Trigonal NaIrSSe from first principles

The starting structure is a calculated one from the Alexandria database (agm005181110).

The geometry is from r2SCAN (VASP, 450 eV cutoff) under symmetry constraints. Single-point runs followed with the hybrid HSE06 (VASP).

Computing times, on virtual CPUs of a shared Intel Xeon server
Method | k-points | One run
r2SCAN (VASP) | 9×9×9 | not given
MS2 (GPAW) | 9×9×9 | 9.4 min on 2 CPUs
LMBJ (VASP) | 9×9×9 | not given
DD-r2SCANH (VASP) | 5×5×5 | not given
HSE06 (VASP) | 5×5×5 | not given
One run is the wall time to compute the 4-atom cell from scratch, at fixed geometry with those k-points, plus any analysis of its bands, orbitals and charges, which differs between methods. One run of DD-r2SCANH (VASP) leaves out the run for its permittivity.

Spin-orbit coupling is left out of the gap, though the crystal holds Ir. The formation energy's elemental references include the S8 molecule. A mobility here is the drift mobility that phonons alone allow, with no impurities, defects or alloy disorder; a Hall mobility can be 0.6 to 2 times that. It is from the Boltzmann equation at the r2SCAN geometry, with bands fitted to a separate HSE06 run and spin–orbit coupling added. The phonons and couplings are PBEsol's, as the program for them takes no meta-GGA. The phonons are adjusted to match the speeds of sound and zone-centre vibrations of r2SCAN (VASP), and PBEsol's permittivity is lowered by a rule tuned to measured ones. In tests with r2SCAN the mobility was 0.7 to 1.2 times the highest measured one for the purest crystals (Si, Ge, GaAs and InP). Across 33 crystals this ratio was typically 1.3, as it was with PBEsol, and between 0.8 and 5 in four cases out of five. A change of under about 10% can be numerical.

The crystal is trigonal (R3m). Its primitive cell in extended XYZ format, in Å:
4
Lattice="1.8627 3.2264 0 -1.8627 3.2264 0 0 -2.1509 6.466" pbc="T T T"
Na 0 4.302 6.463
S 0 2.151 1.854
Se 0 0 4.263
Ir 0 4.302 2.996

At 0 K, r2SCAN finds no imaginary vibration at the zone centre.

Property | r2SCAN | HSE06
Band gap (eV) | 1.05 | 1.81
Formation energy (eV/atom) | −0.772 | n/a
Volume per atom (Å³) | 19.43 | n/a
Electron mobility at 300 K (mean over directions), in cm²/(V s) | 192 | n/a

In r2SCAN the gap is indirect; the valence edge is mainly Ir d; the conduction edge is mainly Ir d.